Relaxed structures: CaAl3Ge

The amount of As in CaAl3Ge was varied, by putting it in place of one Ge atom in cells of 45 and 25 atoms. In each cell the atoms and the lattice relaxed.

CaAl3Ge (P1), relaxed in r2SCAN (our DFT code):
5
Lattice="3.0287 3.0341 -0.058 -3.0783 3.0843 0.0149 0.0974 -3.0985 5.5006" pbc="T T T"
Ca 0.007 0.003 0.021
Ge 0.001 3.043 1.204
Al 1.551 1.495 2.688
Al -1.487 1.52 2.755
Al 0.062 -0.02 4.179

CaAl3Ge (P1), relaxed in r2SCAN-L (VASP):
5
Lattice="2.9864 2.9359 0.0668 -3.1124 3.0608 -0.0416 0.3043 -2.973 5.5348" pbc="T T T"
Ca 2.978 2.938 0.076
Ge -0.022 2.953 1.238
Al -1.455 1.483 2.798
Al 1.682 1.549 2.765
Al 0.195 0.06 4.243

As substituting for Ge in CaAl3Ge (P1), 11.1% As, relaxed in PBEsol (our DFT code):
45
Lattice="-0.2769 8.9243 -5.4701 8.8549 -0.208 -5.5844 -0.0299 -9.0903 -5.7356" pbc="T T T"
Al 7.19 -1.766 -14.035
Al 7.092 1.171 -13.939
Al 5.72 -3.263 -12.52
Al 2.676 -0.219 -12.482
Al 5.652 2.746 -12.454
Ca 5.789 -6.257 -11.28
Ca 2.744 -3.211 -11.223
Ca 5.701 -0.255 -11.165
Ca -0.302 -0.166 -11.204
Ca 2.651 2.787 -11.148
Ca 5.619 5.754 -11.078
As 8.786 -6.315 -10.177
Ge 5.769 -3.264 -9.997
Ge 8.722 -0.318 -9.98
Ge 2.707 -0.202 -9.959
Ge 5.653 2.751 -9.942
Ge 8.638 5.727 -9.866
Al 4.431 -7.654 -8.527
Al 7.406 -4.679 -8.469
Al 1.402 -4.587 -8.516
Al 7.282 1.291 -8.454
Al 4.313 -4.714 -8.421
Al 7.276 -1.763 -8.375
Al 1.277 -1.677 -8.383
Al 4.346 -1.645 -8.436
Al 1.312 1.416 -8.393
Al 4.262 4.362 -8.35
Al 4.229 1.285 -8.337
Al 1.189 4.329 -8.277
Al 7.161 4.255 -8.327
Al 4.157 7.297 -8.243
Al -0.104 -6.111 -7.088
Al 2.875 -3.135 -6.916
Al 5.839 -0.171 -6.88
Al -0.17 -0.08 -6.908
Al 2.793 2.87 -6.832
Al -0.252 5.915 -6.793
Ca -0.112 -3.098 -5.64
Ca 2.856 -0.13 -5.57
Ca -0.185 2.921 -5.55
Ge 2.904 -3.137 -4.394
Ge 5.886 -0.155 -4.354
Ge 2.845 2.874 -4.32
Al 1.498 -1.521 -2.842
Al 1.392 1.377 -2.781

As substituting for Ge in CaAl3Ge (P1), 11.1% As, relaxed in r2SCAN (our DFT code):
45
Lattice="-0.2212 9.021 -5.4714 8.9517 -0.1523 -5.5864 -0.0498 -9.1522 -5.6758" pbc="T T T"
Al 7.279 -1.718 -13.972
Al 7.209 1.259 -13.902
Al 8.837 -6.302 -12.638
Al 5.794 -3.233 -12.487
Al 2.734 -0.173 -12.449
Al 5.747 2.829 -12.442
Ca 5.855 -6.247 -11.217
Ca 2.794 -3.19 -11.16
Ca 5.788 -0.196 -11.123
Ca -0.263 -0.129 -11.14
Ca 2.728 2.864 -11.104
Ca 5.731 5.871 -11.059
As 8.885 -6.286 -10.119
Ge 8.842 -0.237 -9.95
Ge 5.85 -3.225 -9.944
Ge 2.774 -0.15 -9.905
Ge 5.762 2.843 -9.912
Ge 8.782 5.859 -9.858
Al 4.452 -7.691 -8.463
Al 1.408 -4.609 -8.451
Al 4.367 -4.699 -8.389
Al 7.46 -4.664 -8.416
Al 1.319 -1.652 -8.351
Al 7.369 -1.707 -8.364
Al 4.392 -1.627 -8.383
Al 7.37 1.352 -8.426
Al 4.312 1.35 -8.325
Al 1.355 1.442 -8.339
Al 1.269 4.422 -8.252
Al 4.337 4.436 -8.326
Al 7.284 4.363 -8.334
Al 4.263 7.416 -8.245
Al 2.898 -3.139 -6.902
Al -0.156 -0.068 -6.894
Al 5.906 -0.131 -6.887
Al 2.85 2.922 -6.838
Al -0.213 5.986 -6.8
Ca -0.103 -3.104 -5.594
Ca 2.904 -0.101 -5.55
Ca -0.152 2.967 -5.527
Ge 2.942 -3.127 -4.36
Ge 5.962 -0.108 -4.34
Ge 2.908 2.934 -4.31
Al 1.503 -1.529 -2.817
Al 1.43 1.417 -2.786

As substituting for Ge in CaAl3Ge (P1), 11.1% As, relaxed in HSE06 (our DFT code) (doubtful):
45
Lattice="-0.2928 9.0174 -5.4132 8.9488 -0.2247 -5.5291 -0.0619 -9.232 -5.7509" pbc="T T T"
Al 7.236 -1.829 -13.955
Al 7.12 1.124 -13.858
Al 5.745 -3.351 -12.481
Al 2.662 -0.268 -12.443
Al 5.682 2.739 -12.402
Ca 5.813 -6.377 -11.242
Ca 2.73 -3.3 -11.184
Ca -0.348 -0.216 -11.165
Ca 5.729 -0.301 -11.106
Ca 2.643 2.78 -11.08
Ca 5.655 5.791 -10.995
As 8.847 -6.438 -10.119
Ge 5.795 -3.352 -9.934
Ge 8.788 -0.36 -9.905
Ge 2.694 -0.251 -9.895
Ge 5.686 2.742 -9.866
Ge 8.71 5.762 -9.753
Al 4.459 -7.777 -8.503
Al 1.392 -4.671 -8.479
Al 4.316 -4.814 -8.391
Al 7.482 -4.741 -8.412
Al 1.25 -1.749 -8.352
Al 4.38 -1.684 -8.379
Al 7.358 1.293 -8.39
Al 7.326 -1.822 -8.323
Al 4.244 1.261 -8.284
Al 1.324 1.418 -8.335
Al 7.214 4.267 -8.25
Al 4.306 4.401 -8.278
Al 1.177 4.353 -8.212
Al 4.184 7.359 -8.157
Al -0.145 -6.225 -7.106
Al 2.883 -3.2 -6.905
Al 5.892 -0.192 -6.854
Al -0.195 -0.108 -6.912
Al 2.815 2.886 -6.798
Al -0.272 5.973 -6.759
Ca -0.139 -3.162 -5.628
Ca 2.873 -0.152 -5.543
Ca -0.202 2.94 -5.524
Ge 2.924 -3.191 -4.358
Ge 5.946 -0.169 -4.302
Ge 2.86 2.887 -4.263
Al 1.518 -1.535 -2.826
Al 1.385 1.372 -2.76

As substituting for Ge in CaAl3Ge (P1), 20% As, relaxed in PBEsol (our DFT code):
25
Lattice="-5.8474 -2.9157 5.6232 -6.1044 -3.0408 -5.6623 3.13 -5.9225 5.5696" pbc="T T T"
Ca -6.098 -3.044 -5.646
Al -4.58 -4.511 -2.879
Al -7.5 -4.473 -2.843
Ca -5.971 -5.964 -0.045
Ca -2.971 -3.002 -0.004
As -2.969 -5.986 1.048
Ge -5.914 -8.932 1.153
Ge -8.948 -5.93 1.191
Ge -5.922 -3 1.205
Ge 0.006 -3.002 1.192
Al -7.354 -7.379 2.741
Al -4.412 -7.441 2.773
Al -1.377 -7.402 2.771
Al -7.411 -4.45 2.808
Al -1.431 -4.466 2.819
Al -4.361 -4.418 2.803
Al -8.861 -8.912 4.176
Al -2.871 -8.904 4.255
Al -5.852 -5.913 4.294
Al 0.122 -5.931 4.297
Al -2.875 -2.934 4.335
Ca -5.848 -8.898 5.588
Ca -2.845 -5.915 5.599
Al -4.262 -7.374 8.354
Al -1.279 -7.412 8.37
